Relaxed structures: Zn2HfSnO6

In Zn2HfSnO6, a fraction x of the Zn atoms was replaced by Cd. Every composition used one cell of 10 atoms with 2 of these sites, and the atoms and the lattice relaxed.

Cd2HfSnO6 (R3), relaxed in PBEsol (Quantum ESPRESSO):
{"group": "R3", "cell": {"a": 5.527, "c": 14.19}, "sites": [["Cd", "3a", 0, 0, 0.2298], ["Cd", "3a", 0, 0, 0.7257], ["Hf", "3a", 0, 0, 0.4991], ["O", "9b", 0.0107, 0.6134, 0.2583], ["O", "9b", 0.012, 0.3975, 0.7576], ["Sn", "3a", 0, 0, 0.0003]]}
